Orthorhombic CoIr2Ag3Cu6 from first principles

CoIr2Ag3Cu6 was built from CoAgCu2 (P4/mmm; itself made from Cu by substitution) by replacing 66.7% of the Co by Ir in an ordered pattern.

Structure relaxed by PBEsol in our DFT code. Relaxed separately: the hybrid HSE06 (our DFT code) and the machine-learned potential SevenNet-l3i5.

Computing times, on virtual CPUs of a shared AMD EPYC server
Method | k-points | One run
PBEsol (our DFT code) | 8×8×4 | 78 s on 2 CPUs
MS-PBEl (VASP) | 8×8×4 | not given
r2SCAN (our DFT code) | 8×8×4 | 86 s on 2 CPUs
HSE06 (our DFT code) | 8×8×4 | 86 s on 16 CPUs
SevenNet-l3i5 | n/a | under 1 s on 1 CPU
PBEsol+DMFT (w2dynamics) | 10×10×6 | not given
One run is the wall time to compute the 12-atom cell from scratch, at fixed geometry with those k-points, plus any analysis of its bands, orbitals and charges, which differs between methods. DMFT's k-points and times are for primitive cells, which can have fewer atoms, and one run covers its bands and all the iterations of its loop.

HSE06 tends to make a metal's bands too wide and its moments too large, so a GGA is often nearer to measurement. The density of states is a broadened average over interpolated bands, and can be 20% or more from the value at the Fermi level itself. Bulk CoIr2Ag3Cu6 was computed with parallel spins. At its relaxed geometry under PBEsol, the lower of two antiparallel starts ends within 15 meV per magnetic atom, so the true order is left open.

data_CoIr2Ag3Cu6
_symmetry_space_group_name_H-M 'Cmmm'
_symmetry_Int_Tables_number 65
_cell_length_a 3.777
_cell_length_b 11.277
_cell_length_c 7.397
_cell_angle_alpha 90
_cell_angle_beta 90
_cell_angle_gamma 90
loop_
_atom_site_label
_atom_site_fract_x
_atom_site_fract_y
_atom_site_fract_z
Ir1 0 0.1631 0
Co1 0 0.5 0
Cu1 0 0.3351 0.2368
Cu2 0 0 0.2357
Ag1 0 0.1667 0.5
Ag2 0 0.5 0.5

Property | PBEsol | HSE06 | SevenNet-l3i5
Formation energy (eV/atom) | 0.169 | n/a | 0.145
Spin moment per atom (μB) | 0.24 | 0.35 | n/a
Volume per atom (Å³) | 13.12 | n/a | 13.84
Bulk modulus (GPa) | 178 | n/a | 152
Density of states within 0.4 eV of E_F (states/eV per atom) | 0.75 | 0.29 | n/a
Shear modulus (GPa) | 58 | n/a | 49

It has no band gap in PBEsol, and the states at the Fermi level are mainly Ir d and Co d. It has none in HSE06 either. Dynamical mean-field theory (PBEsol+DMFT in w2dynamics; U = 7.3 eV and J = 0.88 eV on Co d) describes the paramagnet at 600 K. Such results depend on U and J. The paramagnet is a metal whose quasiparticles are damped, so its mass enhancement is rough. It has a mass enhancement of 2.1 and unscreened d moments of up to 1.5 μB.

At 0 K, PBEsol finds no imaginary vibration at the zone centre. In PBEsol it is unstable against its elements.